Relaxed structures: SrTiO3

In SrTiO3, one Ti atom in 7 was replaced by Nb, Hf or Ta. All runs used one cell of 35 atoms, in which the atoms and the lattice relaxed.

Nb substituting for Ti in SrTiO3 (Pm-3m), 1 in 7, spin-polarized, relaxed in PBEsol (VASP):
{"group": "R-3", "cell": {"a": 14.647, "c": 6.781}, "sites": [["Nb", "3b", 0, 0, 0.5], ["O", "9e", 0, 0.5, 0], ["O", "18f", 0.0239, 0.1197, 0.3319], ["O", "18f", 0.024, 0.6193, 0.3341], ["O", "18f", 0.0713, 0.8569, 0.0001], ["Sr", "3a", 0, 0, 0], ["Sr", "18f", 0.0482, 0.2408, 0.6679], ["Ti", "18f", 0.0497, 0.2408, 0.1618]]}

Hf substituting for Ti in SrTiO3 (Pm-3m), 1 in 7, relaxed in PBEsol (VASP):
{"group": "R-3", "cell": {"a": 14.685, "c": 6.8}, "sites": [["Hf", "3b", 0, 0, 0.5], ["O", "9e", 0, 0.5, 0], ["O", "18f", 0.0226, 0.1223, 0.3266], ["O", "18f", 0.0229, 0.62, 0.3356], ["O", "18f", 0.0726, 0.8565, 0], ["Sr", "3a", 0, 0, 0], ["Sr", "18f", 0.0484, 0.2412, 0.6684], ["Ti", "18f", 0.0493, 0.2401, 0.1634]]}

Ta substituting for Ti in SrTiO3 (Pm-3m), 1 in 7, spin-polarized, relaxed in PBEsol (VASP):
{"group": "R-3", "cell": {"a": 14.654, "c": 6.785}, "sites": [["O", "9e", 0, 0.5, 0], ["O", "18f", 0.024, 0.1197, 0.3319], ["O", "18f", 0.024, 0.6193, 0.3341], ["O", "18f", 0.0713, 0.8568, 0.9999], ["Sr", "3a", 0, 0, 0], ["Sr", "18f", 0.0482, 0.2412, 0.6681], ["Ta", "3b", 0, 0, 0.5], ["Ti", "18f", 0.0498, 0.241, 0.1615]]}
